Relaxed structures: InTaO4

In InTaO4, one Ta atom in 4 was replaced by Cu or Pt. All runs used one cell of 24 atoms, in which the atoms and the lattice relaxed.

Cu substituting for Ta in InTaO4 (P2/c), 1 in 4, relaxed in HSE06:
24
Lattice="-4.6315 0 -5.0874 4.9733 0 -5.1673 4.8024 -5.728 -0.04" pbc="T T T"
Ta 2.671 -3.829 -9.052
In 0.299 -0.998 -8.973
O 3.946 -4.988 -8.291
O 3.691 -2.296 -8.01
O 1.595 -3.432 -7.436
O 1.386 -0.656 -7.193
In 4.934 -4.746 -6.448
Ta 2.615 -1.862 -6.429
O 3.844 -0.656 -5.665
O -1.084 -0.729 -5.603
O -1.186 -3.398 -5.485
O 3.634 -3.432 -5.422
O 6.365 -2.241 -4.911
O 1.539 -2.296 -4.848
O 6.071 -5.066 -4.685
O 1.284 -4.988 -4.567
Ta 2.559 -3.829 -3.806
In 0.128 -1.098 -3.846
O 3.79 -5.066 -3.086
O 3.496 -2.241 -2.86
O 1.443 -3.398 -2.206
O 1.34 -0.729 -2.088
In 4.927 -4.746 -1.323
Cu 2.444 -2.018 -1.302

Cu substituting for Ta in InTaO4 (P2/c), 1 in 4, relaxed in PBEsol:
24
Lattice="-4.6451 0 -5.0945 4.9786 0 -5.166 4.8118 -5.7234 -0.0358" pbc="T T T"
Ta 2.668 -3.828 -9.057
In 0.292 -1.017 -8.978
O 3.952 -4.994 -8.298
O 3.698 -2.311 -8.001
O 1.581 -3.416 -7.446
O 1.387 -0.642 -7.198
In 4.937 -4.745 -6.443
Ta 2.614 -1.855 -6.431
O 3.841 -0.642 -5.664
O -1.096 -0.696 -5.583
O -1.185 -3.389 -5.483
O 3.647 -3.416 -5.416
O 1.531 -2.311 -4.861
O 6.366 -2.252 -4.894
O 6.085 -5.078 -4.681
O 1.276 -4.994 -4.564
Ta 2.561 -3.828 -3.805
In 0.125 -1.103 -3.848
O 3.789 -5.078 -3.086
O 3.508 -2.252 -2.873
O 1.436 -3.389 -2.212
O 1.346 -0.696 -2.112
In 4.937 -4.745 -1.324
Cu 2.448 -2.003 -1.3

Cu substituting for Ta in InTaO4 (P2/c), 1 in 4, relaxed in r2SCAN:
24
Lattice="-4.6436 0 -5.0978 4.9819 0 -5.1738 4.8128 -5.7228 -0.038" pbc="T T T"
Ta 2.673 -3.83 -9.067
In 0.296 -1.013 -8.988
O 3.952 -4.993 -8.306
O 3.702 -2.303 -8.012
O 1.586 -3.421 -7.456
O 1.391 -0.643 -7.207
In 4.94 -4.742 -6.455
Ta 2.618 -1.851 -6.439
O 3.844 -0.643 -5.67
O -1.086 -0.708 -5.602
O -1.185 -3.395 -5.491
O 3.649 -3.421 -5.422
O 1.534 -2.303 -4.865
O 6.371 -2.244 -4.909
O 6.087 -5.072 -4.691
O 1.283 -4.993 -4.571
In 0.127 -1.099 -3.852
Ta 2.562 -3.83 -3.81
O 3.792 -5.072 -3.089
O 3.508 -2.244 -2.871
O 1.438 -3.395 -2.212
O 1.34 -0.708 -2.102
In 4.939 -4.742 -1.325
Cu 2.449 -2.006 -1.303

Cu substituting for Ta in InTaO4 (P2/c), 1 in 4, relaxed in r2SCAN+rVV10:
24
Lattice="-4.6333 0 -5.0831 4.9715 0 -5.1595 4.8024 -5.6975 -0.0382" pbc="T T T"
Ta 2.669 -3.82 -9.044
In 0.296 -1.019 -8.962
O 3.944 -4.981 -8.283
O 3.701 -2.301 -7.985
O 1.575 -3.398 -7.443
O 1.392 -0.629 -7.19
In 4.929 -4.714 -6.438
Ta 2.613 -1.837 -6.421
O 3.833 -0.629 -5.652
O -1.089 -0.698 -5.584
O -1.178 -3.374 -5.476
O 3.65 -3.398 -5.399
O 1.524 -2.301 -4.856
O 6.356 -2.235 -4.9
O 6.074 -5.061 -4.681
O 1.281 -4.981 -4.559
Ta 2.557 -3.82 -3.797
In 0.127 -1.101 -3.841
O 3.785 -5.061 -3.077
O 3.502 -2.235 -2.859
O 1.431 -3.374 -2.206
O 1.343 -0.698 -2.098
In 4.93 -4.714 -1.32
Cu 2.443 -1.992 -1.299

Cu substituting for Ta in InTaO4 (P2/c), 1 in 4, relaxed in HSEsol:
24
Lattice="-4.6026 0 -5.05 4.9369 0 -5.1244 4.7698 -5.6724 -0.0372" pbc="T T T"
Ta 2.65 -3.798 -8.985
In 0.293 -1.001 -8.903
O 3.918 -4.949 -8.226
O 3.67 -2.284 -7.943
O 1.572 -3.39 -7.384
O 1.373 -0.636 -7.139
In 4.894 -4.696 -6.396
Ta 2.594 -1.838 -6.378
O -1.085 -0.719 -5.561
O 3.814 -0.636 -5.616
O -1.179 -3.358 -5.451
O 3.616 -3.39 -5.371
O 6.324 -2.214 -4.873
O 1.518 -2.284 -4.812
O 6.022 -5.03 -4.647
O 1.27 -4.949 -4.529
Ta 2.538 -3.798 -3.77
In 0.125 -1.091 -3.815
O 3.768 -5.03 -3.058
O 3.466 -2.214 -2.832
O 1.43 -3.358 -2.18
O 1.336 -0.719 -2.07
In 4.897 -4.696 -1.309
Cu 2.427 -1.995 -1.29

Pt substituting for Ta in InTaO4 (P2/c), 1 in 4, spin-polarized, relaxed in HSE06:
24
Lattice="-4.6535 0 -5.1787 4.9565 0 -5.2225 4.805 -5.7685 -0.0219" pbc="T T T"
Ta 2.623 -3.853 -9.112
In 0.265 -0.974 -9.101
O 3.901 -5.026 -8.359
O 3.669 -2.294 -8.11
O 1.58 -3.487 -7.489
O 1.36 -0.683 -7.282
In 4.966 -4.775 -6.529
Ta 2.592 -1.882 -6.512
O -1.02 -0.741 -5.694
O 3.824 -0.683 -5.742
O -1.215 -3.465 -5.541
O 3.604 -3.487 -5.534
O 1.515 -2.294 -4.913
O 6.339 -2.245 -4.851
O 6.069 -5.073 -4.716
O 1.283 -5.026 -4.664
Ta 2.561 -3.853 -3.911
In 0.114 -1.065 -3.9
O 3.769 -5.073 -3.129
O 3.498 -2.245 -2.994
O 1.442 -3.465 -2.26
O 1.247 -0.741 -2.107
In 4.872 -4.775 -1.316
Pt 2.44 -2.016 -1.311

Pt substituting for Ta in InTaO4 (P2/c), 1 in 4, spin-polarized, relaxed in PBEsol:
24
Lattice="-4.6564 0 -5.1796 4.9553 0 -5.2195 4.8059 -5.7794 -0.02" pbc="T T T"
Ta 2.62 -3.867 -9.107
In 0.262 -0.98 -9.099
O 3.897 -5.048 -8.358
O 3.665 -2.311 -8.105
O 1.568 -3.479 -7.493
O 1.358 -0.676 -7.279
In 4.96 -4.783 -6.521
Ta 2.59 -1.885 -6.509
O -1.026 -0.715 -5.68
O 3.821 -0.676 -5.74
O -1.203 -3.461 -5.527
O 3.612 -3.479 -5.526
O 1.514 -2.311 -4.914
O 6.329 -2.262 -4.855
O 6.07 -5.093 -4.713
O 1.282 -5.048 -4.661
Ta 2.559 -3.867 -3.912
In 0.112 -1.079 -3.9
O 3.765 -5.093 -3.126
O 3.507 -2.262 -2.985
O 1.427 -3.461 -2.272
O 1.251 -0.715 -2.12
In 4.876 -4.783 -1.318
Pt 2.44 -2.019 -1.31

Pt substituting for Ta in InTaO4 (P2/c), 1 in 4, spin-polarized, relaxed in r2SCAN:
24
Lattice="-4.6605 0 -5.1893 4.9606 0 -5.2301 4.8106 -5.7751 -0.0204" pbc="T T T"
Ta 2.622 -3.866 -9.124
In 0.263 -0.976 -9.117
O 3.9 -5.043 -8.371
O 3.674 -2.303 -8.118
O 1.572 -3.484 -7.507
O 1.361 -0.676 -7.295
In 4.968 -4.778 -6.537
Ta 2.593 -1.878 -6.522
O -1.023 -0.719 -5.694
O 3.824 -0.676 -5.75
O -1.207 -3.468 -5.54
O 3.614 -3.484 -5.538
O 1.512 -2.303 -4.926
O 6.336 -2.256 -4.857
O 6.078 -5.087 -4.724
O 1.286 -5.043 -4.674
Ta 2.564 -3.866 -3.921
In 0.113 -1.074 -3.907
O 3.768 -5.087 -3.132
O 3.511 -2.256 -2.999
O 1.432 -3.468 -2.275
O 1.248 -0.719 -2.121
In 4.879 -4.778 -1.319
Pt 2.443 -2.015 -1.313

Pt substituting for Ta in InTaO4 (P2/c), 1 in 4, spin-polarized, relaxed in r2SCAN+rVV10:
24
Lattice="-4.6472 0 -5.1772 4.9466 0 -5.218 4.7969 -5.7544 -0.0204" pbc="T T T"
Ta 2.614 -3.856 -9.104
In 0.262 -0.976 -9.096
O 3.887 -5.034 -8.349
O 3.67 -2.302 -8.096
O 1.562 -3.465 -7.493
O 1.359 -0.665 -7.28
In 4.953 -4.757 -6.522
Ta 2.586 -1.868 -6.507
O -1.023 -0.708 -5.678
O 3.812 -0.665 -5.734
O -1.199 -3.451 -5.525
O 3.61 -3.465 -5.522
O 1.501 -2.302 -4.918
O 6.315 -2.249 -4.847
O 6.061 -5.078 -4.716
O 1.284 -5.034 -4.665
Ta 2.557 -3.856 -3.911
In 0.112 -1.075 -3.898
O 3.757 -5.078 -3.121
O 3.504 -2.249 -2.99
O 1.424 -3.451 -2.271
O 1.248 -0.708 -2.119
In 4.866 -4.757 -1.316
Pt 2.436 -2.004 -1.31

Pt substituting for Ta in InTaO4 (P2/c), 1 in 4, spin-polarized, relaxed in HSEsol:
24
Lattice="-4.6235 0 -5.1451 4.9196 0 -5.1842 4.7716 -5.7197 -0.0195" pbc="T T T"
Ta 2.601 -3.825 -9.049
In 0.259 -0.969 -9.038
O 3.872 -4.992 -8.298
O 3.646 -2.281 -8.052
O 1.559 -3.452 -7.438
O 1.347 -0.668 -7.235
In 4.926 -4.734 -6.481
Ta 2.571 -1.863 -6.466
O -1.017 -0.726 -5.653
O 3.794 -0.668 -5.697
O 3.582 -3.452 -5.493
O -1.205 -3.432 -5.506
O 1.496 -2.281 -4.879
O 6.293 -2.225 -4.815
O 6.022 -5.04 -4.683
O 1.27 -4.992 -4.633
Ta 2.54 -3.825 -3.882
In 0.111 -1.058 -3.873
O 3.744 -5.04 -3.103
O 3.472 -2.225 -2.971
O 1.428 -3.432 -2.241
O 1.239 -0.726 -2.094
In 4.839 -4.734 -1.305
Pt 2.423 -1.994 -1.301
